Computed properties of Nb4C3N2 (C2/m)

Nb4C3N2 was built from Ta4N5 (I4/m) by replacing Ta by Nb, then replacing 60% of the N by C in an ordered pattern.

Method
We optimised the atoms and lattice with plane-wave PBEsol in VASP, keeping the symmetry. For comparison we relaxed it with the machine-learned potential PET-OMAD-S.

Computing times, on virtual CPUs of a shared server
Method | k-points | One run
PBEsol (VASP) | 9×9×9 | 2.6 min on 6 CPUs
PET-OMAD-S | n/a | under 1 s on 1 CPU
One run is the wall time to compute the 9-atom cell from scratch, at fixed geometry with those k-points, plus any analysis of its bands, orbitals and charges, which differs between methods.

The density of states is a broadened average over interpolated bands, and can be 20% or more from the value at the Fermi level itself. The formation energy's elemental references include diamond-cubic C.

Structure
The crystal is monoclinic (C2/m). Its primitive cell in extended XYZ format, in Å:
9
Lattice="2.1573 0.0099 -4.9286 2.1573 -0.0099 4.9286 -2.1573 -4.9089 0.0104" pbc="T T T"
C 2.157 0 0
C 0 -2.006 1.018
C 2.157 -2.903 -1.007
N 2.157 -1.005 2.881
N 0 -3.904 -2.87
Nb 0 -3.96 2.013
Nb 2.157 -1.895 0.89
Nb 0 -3.014 -0.879
Nb 2.157 -0.949 -2.002

Stability
At 0 K, PET-OMAD-S finds no imaginary vibration in a supercell of 72 atoms. Its PBEsol energy of mixing from Nb4N5 and Nb4C5 in the I4/m structure is −6 meV/atom.

Properties
Property | Method and value
Formation energy (eV/atom) | PBEsol gives −0.556, PET-OMAD-S gives −0.539
Volume per atom (Å³) | PBEsol gives 11.60, PET-OMAD-S gives 11.56
Bulk modulus (GPa) | PET-OMAD-S gives 229
Density of states within 0.4 eV of E_F (states/eV per atom) | PBEsol gives 0.30

It has no band gap in PBEsol. Local-orbital PBE in the program CP2K has no result, as it relaxes the crystal to another structure.